Relaxed structures: HfTi4S4Se6

The amount of Sb in HfTi4S4Se6 was varied, by putting it in place of one Ti atom (site 2 of 4) in cells of 60 and 15 atoms. In each cell the atoms and the lattice relaxed.

HfTi4S4Se6 (P3m1), relaxed in rVV10:
{"group": "P3m1", "cell": {"a": 3.571, "c": 29.788}, "sites": [["Hf", "1a", 0, 0, 0.5035], ["S", "1b", "1/3", "2/3", 0.3481], ["S", "1b", "1/3", "2/3", 0.7504], ["S", "1c", "2/3", "1/3", 0.6582], ["S", "1c", "2/3", "1/3", 0.8469], ["Se", "1b", "1/3", "2/3", 0.1496], ["Se", "1b", "1/3", "2/3", 0.56], ["Se", "1b", "1/3", "2/3", 0.9448], ["Se", "1c", "2/3", "1/3", 0.0453], ["Se", "1c", "2/3", "1/3", 0.25], ["Se", "1c", "2/3", "1/3", 0.4469], ["Ti", "1a", 0, 0, 0.0974], ["Ti", "1a", 0, 0, 0.3038], ["Ti", "1a", 0, 0, 0.7044], ["Ti", "1a", 0, 0, 0.8908]]}

HfTi4S4Se6 (P3m1), relaxed in r2SCAN+D3(BJ)-ATM:
{"group": "P3m1", "cell": {"a": 3.536, "c": 29.92}, "sites": [["Hf", "1a", 0, 0, 0.5033], ["S", "1b", "1/3", "2/3", 0.3473], ["S", "1b", "1/3", "2/3", 0.7494], ["S", "1c", "2/3", "1/3", 0.6589], ["S", "1c", "2/3", "1/3", 0.8478], ["Se", "1b", "1/3", "2/3", 0.1484], ["Se", "1b", "1/3", "2/3", 0.5584], ["Se", "1b", "1/3", "2/3", 0.9437], ["Se", "1c", "2/3", "1/3", 0.0466], ["Se", "1c", "2/3", "1/3", 0.2514], ["Se", "1c", "2/3", "1/3", 0.4481], ["Ti", "1a", 0, 0, 0.0975], ["Ti", "1a", 0, 0, 0.3036], ["Ti", "1a", 0, 0, 0.7043], ["Ti", "1a", 0, 0, 0.8913]]}

HfTi4S4Se6 (P3m1), relaxed in HSE06+D3(BJ):
{"group": "P3m1", "cell": {"a": 3.476, "c": 28.591}, "sites": [["Hf", "1a", 0, 0, 0.5028], ["S", "1b", "1/3", "2/3", 0.3488], ["S", "1b", "1/3", "2/3", 0.7517], ["S", "1c", "2/3", "1/3", 0.6569], ["S", "1c", "2/3", "1/3", 0.8465], ["Se", "1b", "1/3", "2/3", 0.1509], ["Se", "1b", "1/3", "2/3", 0.561], ["Se", "1b", "1/3", "2/3", 0.9469], ["Se", "1c", "2/3", "1/3", 0.0444], ["Se", "1c", "2/3", "1/3", 0.2483], ["Se", "1c", "2/3", "1/3", 0.4445], ["Ti", "1a", 0, 0, 0.0976], ["Ti", "1a", 0, 0, 0.3027], ["Ti", "1a", 0, 0, 0.7044], ["Ti", "1a", 0, 0, 0.8924]]}

Sb substituting for Ti (site 2 of 4) in HfTi4S4Se6 (P3m1), 6.25% Sb, relaxed in r2SCAN+D3(BJ):
{"group": "P3m1", "cell": {"a": 7.115, "c": 29.692}, "sites": [["Hf", "1a", 0, 0, 0.5037], ["Hf", "3d", 0, 0.5, 0.5037], ["S", "1b", "1/3", "2/3", 0.6587], ["S", "1b", "1/3", "2/3", 0.8467], ["S", "1c", "2/3", "1/3", 0.3483], ["S", "1c", "2/3", "1/3", 0.7492], ["S", "3d", 0.1666, 0.3332, 0.3482], ["S", "3d", 0.1667, 0.3333, 0.7492], ["S", "3d", 0.3333, 0.1666, 0.8468], ["S", "3d", 0.3333, 0.1667, 0.6587], ["Sb", "1a", 0, 0, 0.0974], ["Se", "1b", "1/3", "2/3", 0.0463], ["Se", "1b", "1/3", "2/3", 0.2523], ["Se", "1b", "1/3", "2/3", 0.4485], ["Se", "1c", "2/3", "1/3", 0.1486], ["Se", "1c", "2/3", "1/3", 0.5588], ["Se", "1c", "2/3", "1/3", 0.9426], ["Se", "3d", 0.1667, 0.3333, 0.5588], ["Se", "3d", 0.1669, 0.3338, 0.9427], ["Se", "3d", 0.1747, 0.3493, 0.1501], ["Se", "3d", 0.3333, 0.1667, 0.4485], ["Se", "3d", 0.3338, 0.1669, 0.2523], ["Se", "3d", 0.3493, 0.1747, 0.0448], ["Ti", "1a", 0, 0, 0.3044], ["Ti", "1a", 0, 0, 0.704], ["Ti", "1a", 0, 0, 0.8904], ["Ti", "3d", 0.0001, 0.5, 0.704], ["Ti", "3d", 0.0003, 0.5001, 0.8901], ["Ti", "3d", 0.5, 0, 0.0974], ["Ti", "3d", 0.5001, 0.0003, 0.3047]]}

Sb substituting for Ti (site 2 of 4) in HfTi4S4Se6 (P3m1), 6.25% Sb, relaxed in rVV10:
{"group": "P3m1", "cell": {"a": 7.201, "c": 29.812}, "sites": [["Hf", "1a", 0, 0, 0.504], ["Hf", "3d", 0.5, 0, 0.5039], ["S", "1b", "1/3", "2/3", 0.6582], ["S", "1b", "1/3", "2/3", 0.8459], ["S", "1c", "2/3", "1/3", 0.349], ["S", "1c", "2/3", "1/3", 0.7494], ["S", "3d", 0.1666, 0.3331, 0.3488], ["S", "3d", 0.1667, 0.3333, 0.7495], ["S", "3d", 0.3331, 0.1666, 0.8461], ["S", "3d", 0.3333, 0.1667, 0.6582], ["Sb", "1a", 0, 0, 0.0974], ["Se", "1b", "1/3", "2/3", 0.0454], ["Se", "1b", "1/3", "2/3", 0.2519], ["Se", "1b", "1/3", "2/3", 0.4478], ["Se", "1c", "2/3", "1/3", 0.1495], ["Se", "1c", "2/3", "1/3", 0.5599], ["Se", "1c", "2/3", "1/3", 0.943], ["Se", "3d", 0.1667, 0.3333, 0.5599], ["Se", "3d", 0.167, 0.3339, 0.9431], ["Se", "3d", 0.1765, 0.3531, 0.1512], ["Se", "3d", 0.3333, 0.1667, 0.4478], ["Se", "3d", 0.3339, 0.1669, 0.2517], ["Se", "3d", 0.353, 0.1765, 0.0436], ["Ti", "1a", 0, 0, 0.3049], ["Ti", "1a", 0, 0, 0.7039], ["Ti", "1a", 0, 0, 0.8897], ["Ti", "3d", 0.0001, 0.5, 0.704], ["Ti", "3d", 0.0003, 0.5001, 0.8893], ["Ti", "3d", 0.5, 0, 0.0974], ["Ti", "3d", 0.5001, 0.0002, 0.3054]]}

Sb substituting for Ti (site 2 of 4) in HfTi4S4Se6 (P3m1), 6.25% Sb, relaxed in r2SCAN+D3(BJ)-ATM:
{"group": "P3m1", "cell": {"a": 7.124, "c": 29.947}, "sites": [["Hf", "1a", 0, 0, 0.5037], ["Hf", "3d", 0, 0.5, 0.5037], ["S", "1b", "1/3", "2/3", 0.659], ["S", "1b", "1/3", "2/3", 0.847], ["S", "1c", "2/3", "1/3", 0.3481], ["S", "1c", "2/3", "1/3", 0.7487], ["S", "3d", 0.1666, 0.3333, 0.348], ["S", "3d", 0.1667, 0.3333, 0.7487], ["S", "3d", 0.3333, 0.1666, 0.8471], ["S", "3d", "1/3", "1/6", 0.659], ["Sb", "1a", 0, 0, 0.0975], ["Se", "1b", "1/3", "2/3", 0.0467], ["Se", "1b", "1/3", "2/3", 0.2529], ["Se", "1b", "1/3", "2/3", 0.449], ["Se", "1c", "2/3", "1/3", 0.1482], ["Se", "1c", "2/3", "1/3", 0.5584], ["Se", "1c", "2/3", "1/3", 0.9421], ["Se", "3d", 0.1667, 0.3333, 0.5584], ["Se", "3d", 0.1669, 0.3337, 0.9421], ["Se", "3d", 0.1747, 0.3494, 0.1497], ["Se", "3d", 0.3333, 0.1667, 0.449], ["Se", "3d", 0.3337, 0.1669, 0.2529], ["Se", "3d", 0.3493, 0.1746, 0.0452], ["Ti", "1a", 0, 0, 0.3047], ["Ti", "1a", 0, 0, 0.7039], ["Ti", "1a", 0, 0, 0.8902], ["Ti", "3d", 0, 0.5, 0.704], ["Ti", "3d", 0.0003, 0.5002, 0.89], ["Ti", "3d", 0.5, 0, 0.0974], ["Ti", "3d", 0.5001, 0.0003, 0.3048]]}

Sb substituting for Ti (site 2 of 4) in HfTi4S4Se6 (P3m1), 6.25% Sb, relaxed in HSE06+D3(BJ):
{"group": "P3m1", "cell": {"a": 7.01, "c": 28.602}, "sites": [["Hf", "1a", 0, 0, 0.5032], ["Hf", "3d", 0, 0.5, 0.5032], ["S", "1b", "1/3", "2/3", 0.6569], ["S", "1b", "1/3", "2/3", 0.8458], ["S", "1c", "2/3", "1/3", 0.3495], ["S", "1c", "2/3", "1/3", 0.7509], ["S", "3d", 0.1666, 0.3332, 0.3493], ["S", "3d", 0.1667, 0.3333, 0.7509], ["S", "3d", 0.3333, 0.1666, 0.8459], ["S", "3d", 0.3333, 0.1667, 0.6569], ["Sb", "1a", 0, 0, 0.0977], ["Se", "1b", "1/3", "2/3", 0.0445], ["Se", "1b", "1/3", "2/3", 0.2498], ["Se", "1b", "1/3", "2/3", 0.4454], ["Se", "1c", "2/3", "1/3", 0.1507], ["Se", "1c", "2/3", "1/3", 0.561], ["Se", "1c", "2/3", "1/3", 0.9454], ["Se", "3d", 0.1667, 0.3333, 0.561], ["Se", "3d", 0.1669, 0.3338, 0.9455], ["Se", "3d", 0.1749, 0.3498, 0.1521], ["Se", "3d", 0.3333, 0.1667, 0.4454], ["Se", "3d", 0.3338, 0.1669, 0.2497], ["Se", "3d", 0.3496, 0.1748, 0.0431], ["Ti", "1a", 0, 0, 0.3037], ["Ti", "1a", 0, 0, 0.704], ["Ti", "1a", 0, 0, 0.8914], ["Ti", "3d", 0.0005, 0.5002, 0.8913], ["Ti", "3d", 0.5, 0, 0.704], ["Ti", "3d", 0.5, 0, 0.0976], ["Ti", "3d", 0.5002, 0.0005, 0.3039]]}

Sb substituting for Ti (site 2 of 4) in HfTi4S4Se6 (P3m1), 25% Sb, relaxed in r2SCAN+D3(BJ):
15
Lattice="3.5956 0 0 -1.7978 3.1139 0 0 0 29.9842" pbc="T T T"
Se 1.798 1.038 1.18
Sb 0 0 2.922
Se 0 2.076 4.665
Se 1.798 1.038 7.718
Ti 0 0 9.261
S 0 2.076 10.536
Se 1.798 1.038 13.52
Hf 0 0 15.145
Se 0 2.076 16.766
S 1.798 1.038 19.739
Ti 0 0 21.067
S 0 2.076 22.392
S 1.798 1.038 25.295
Ti 0 0 26.564
Se 0 2.076 28.111

Sb substituting for Ti (site 2 of 4) in HfTi4S4Se6 (P3m1), 25% Sb, relaxed in rVV10:
15
Lattice="3.6444 0 0 -1.8222 3.1562 0 0 0 30.0442" pbc="T T T"
Se 1.822 1.052 1.128
Sb 0 0 2.927
Se 0 2.104 4.727
Se 1.822 1.052 7.718
Ti 0 0 9.3
S 0 2.104 10.576
Se 1.822 1.052 13.527
Hf 0 0 15.182
Se 0 2.104 16.833
S 1.822 1.052 19.764
Ti 0 0 21.107
S 0 2.104 22.444
S 1.822 1.052 25.325
Ti 0 0 26.593
Se 0 2.104 28.18

Sb substituting for Ti (site 2 of 4) in HfTi4S4Se6 (P3m1), 25% Sb, relaxed in r2SCAN+D3(BJ)-ATM:
15
Lattice="3.6002 0 0 -1.8001 3.1179 0 0 0 30.214" pbc="T T T"
Se 1.8 1.039 1.204
Sb 0 0 2.946
Se 0 2.079 4.689
Se 1.8 1.039 7.791
Ti 0 0 9.335
S 0 2.079 10.609
Se 1.8 1.039 13.636
Hf 0 0 15.26
Se 0 2.079 16.88
S 1.8 1.039 19.899
Ti 0 0 21.226
S 0 2.079 22.551
S 1.8 1.039 25.498
Ti 0 0 26.766
Se 0 2.079 28.313

Sb substituting for Ti (site 2 of 4) in HfTi4S4Se6 (P3m1), 25% Sb, relaxed in HSE06+D3(BJ):
15
Lattice="3.5391 0 0 -1.7696 3.065 0 0 0 28.9045" pbc="T T T"
Se 1.77 1.022 1.079
Sb 0 0 2.822
Se 0 2.043 4.566
Se 1.77 1.022 7.37
Ti 0 0 8.908
S 0 2.043 10.192
Se 1.77 1.022 12.947
Hf 0 0 14.586
Se 0 2.043 16.224
S 1.77 1.022 18.977
Ti 0 0 20.307
S 0 2.043 21.635
S 1.77 1.022 24.356
Ti 0 0 25.638
Se 0 2.043 27.178
